Relaxed structures: In4Ga2P3Sb3

One point defect at a time was put into In4Ga2P3Sb3: Ga-on-P antisite (next to 1 Ga and 3 In); Ga vacancy; P-on-In antisite (site 2 of 2). The perfect cell has 24 atoms. Its lattice was held, and the atoms relaxed.

In4Ga2P3Sb3 (C2), relaxed in r2SCAN:
{"group": "C2", "cell": {"a": 18.088, "b": 6.113, "c": 6.07, "beta": 90.75}, "sites": [["Ga", "4c", 0.08, 0.1111, 0.2392], ["In", "4c", 0.0829, 0.5563, 0.7558], ["In", "4c", 0.2477, 0.078, 0.7075], ["P", "2a", 0, 0.3172, 0], ["P", "4c", 0.159, 0.3229, 0.4821], ["Sb", "2b", 0, 0.8567, 0.5], ["Sb", "4c", 0.1662, 0.8447, 0.0176]]}

A neutral Ga-on-P antisite (next to 1 Ga and 3 In) in In4Ga2P3Sb3 (C2), 24-atom cell, relaxed in r2SCAN:
24
Lattice="0.0396 6.1135 -6.0696 0.0396 -6.1135 -6.0696 -9.044 3.0567 0.0592" pbc="T T T"
Sb -5.985 2.129 -11.957
Ga -7.674 3.742 -10.713
In -4.401 0.497 -10.32
Ga -6.179 4.977 -9.204
P -2.747 1.943 -8.965
Sb -8.963 2.156 -9.036
In -4.42 3.551 -7.874
In -4.54 -2.565 -7.791
In -7.458 0.339 -7.497
Ga -1.345 0.666 -7.509
In -7.532 6.466 -7.479
Sb -2.942 -0.944 -6.169
P -0.017 -4.164 -6.141
Sb -2.944 5.161 -6.124
P 0.029 1.939 -6.029
Sb -5.945 2.103 -5.922
In -1.455 -2.706 -4.577
Ga -7.552 3.72 -4.567
In -1.474 3.391 -4.549
In -4.389 0.449 -4.228
P -6.139 5.033 -3.11
Sb 0.008 -0.855 -3.015
P -2.89 2.013 -2.899
Ga -1.501 0.697 -1.48

A neutral Ga-on-P antisite (next to 1 Ga and 3 In) in In4Ga2P3Sb3 (C2), 24-atom cell, relaxed in PBEsol (doubtful: it relaxed to a cell whose proportions differ from the given one's by over 8%):
24
Lattice="0.0376 6.0769 -6.0434 0.0379 -6.0769 -6.0434 -8.9986 3.0387 0.0566" pbc="T T T"
Sb -5.942 2.12 -11.891
Ga -7.656 3.711 -10.682
In -4.368 0.486 -10.264
Ga -6.185 4.949 -9.168
Sb -8.923 2.137 -8.997
P -2.725 1.933 -8.929
In -4.408 3.533 -7.87
In -4.523 -2.551 -7.762
In -7.409 0.342 -7.463
Ga -1.333 0.665 -7.469
In -7.49 6.44 -7.431
P -0.021 -4.13 -6.125
Sb -2.937 -0.935 -6.142
Sb -2.942 5.124 -6.108
P 0.033 1.934 -5.998
Sb -5.891 2.09 -5.899
In -1.447 -2.687 -4.562
Ga -7.507 3.694 -4.557
In -1.477 3.369 -4.532
In -4.374 0.429 -4.19
P -6.109 5.003 -3.099
Sb 0.013 -0.851 -3.001
P -2.882 2.002 -2.889
Ga -1.499 0.695 -1.477

A neutral Ga vacancy in In4Ga2P3Sb3 (C2), 24-atom cell, relaxed in r2SCAN:
23
Lattice="0.0396 6.1135 -6.0696 0.0396 -6.1135 -6.0696 -9.044 3.0567 0.0592" pbc="T T T"
Sb -6.142 2.086 -11.923
Ga -7.675 3.839 -10.585
In -4.562 0.381 -10.299
Sb 0.054 -0.942 -9.067
P -2.944 1.985 -9.053
P -6.134 4.964 -9.133
In -4.633 3.418 -7.712
In -7.581 6.428 -7.576
In -4.303 -2.659 -7.491
In -7.524 0.258 -7.382
Sb -1.722 0.477 -7.298
Sb -3.025 5.111 -6.127
P -0.183 -4.061 -5.976
P -8.943 4.929 -5.93
Sb -5.886 1.863 -5.767
In -2.109 -2.385 -4.848
In -1.525 3.326 -4.53
Ga -7.489 3.565 -4.406
In -4.16 0.053 -4.295
Sb -0.169 -0.982 -3.103
P -2.877 1.867 -2.868
P -6.09 4.889 -2.881
Ga -1.436 0.645 -1.4

A neutral Ga vacancy in In4Ga2P3Sb3 (C2), 24-atom cell, relaxed in PBEsol (doubtful: it relaxed to a cell whose proportions differ from the given one's by over 8%):
23
Lattice="0.0376 6.0769 -6.0434 0.0379 -6.0769 -6.0434 -8.9986 3.0387 0.0566" pbc="T T T"
Sb -6.114 2.087 -11.873
Ga -7.644 3.833 -10.539
In -4.548 0.378 -10.256
P -6.095 4.95 -9.107
Sb 0.047 -0.939 -9.03
P -2.932 1.966 -9.019
In -4.62 3.392 -7.698
In -4.272 -2.612 -7.464
In -7.54 6.379 -7.535
In -7.485 0.267 -7.352
Sb -1.747 0.439 -7.249
Sb -3.02 5.077 -6.11
P -0.191 -4.016 -5.946
P -8.906 4.878 -5.904
Sb -5.84 1.847 -5.734
In -2.084 -2.371 -4.818
In -1.519 3.3 -4.518
Ga -7.454 3.542 -4.388
In -4.103 0.036 -4.299
Sb -0.17 -0.98 -3.075
P -2.871 1.859 -2.859
P -6.067 4.86 -2.865
Ga -1.435 0.652 -1.389

A neutral P-on-In antisite (site 2 of 2) in In4Ga2P3Sb3 (C2), 24-atom cell, relaxed in r2SCAN:
24
Lattice="0.0396 6.1135 -6.0696 0.0396 -6.1135 -6.0696 -9.044 3.0567 0.0592" pbc="T T T"
Ga -7.528 3.747 -10.679
In -4.443 0.462 -10.388
P -2.827 1.964 -9.019
Sb -8.963 2.212 -9.05
In -4.531 3.53 -7.888
In -4.518 -2.632 -7.782
In -7.49 0.376 -7.487
Ga -1.364 0.727 -7.539
P -7.623 6.391 -7.392
Sb -2.985 5.145 -6.193
P 0.036 -4.155 -6.078
Sb -2.9 -0.952 -6.149
P -8.965 5.126 -5.985
Sb -6.184 8.102 -6.006
Sb -5.983 2.146 -5.929
In -1.409 -2.696 -4.523
In -1.513 3.447 -4.525
Ga -7.524 3.783 -4.535
In -4.456 0.457 -4.302
P -6.124 -1.131 -3.208
P -6.114 5.045 -3.053
P -2.864 1.938 -2.907
Sb -8.918 2.145 -2.859
Ga -1.431 0.675 -1.426

A neutral P-on-In antisite (site 2 of 2) in In4Ga2P3Sb3 (C2), 24-atom cell, relaxed in PBEsol (doubtful: it relaxed to a cell whose proportions differ from the given one's by over 8%):
24
Lattice="0.0376 6.0769 -6.0434 0.0379 -6.0769 -6.0434 -8.9986 3.0387 0.0566" pbc="T T T"
Ga -7.531 3.731 -10.601
In -4.424 0.49 -10.343
Sb 0.037 -0.878 -9.069
P -6.187 5.018 -9.085
P -2.826 1.973 -8.973
In -4.469 -2.592 -7.771
In -4.52 3.518 -7.818
In -7.45 0.351 -7.473
Ga -1.4 0.701 -7.493
P -7.489 6.334 -7.451
Sb -2.967 5.126 -6.16
P 0.028 -4.126 -6.052
Sb -2.943 -0.937 -6.066
P -8.879 5.031 -6.044
Sb -6.111 8.121 -5.978
Sb -5.952 2.097 -5.899
In -1.467 3.381 -4.585
Ga -7.481 3.754 -4.554
In -1.402 -2.675 -4.503
In -4.482 0.464 -4.193
P -6.078 5.014 -3.071
P -2.818 1.932 -2.909
Sb -8.829 2.13 -2.883
Ga -1.4 0.657 -1.432
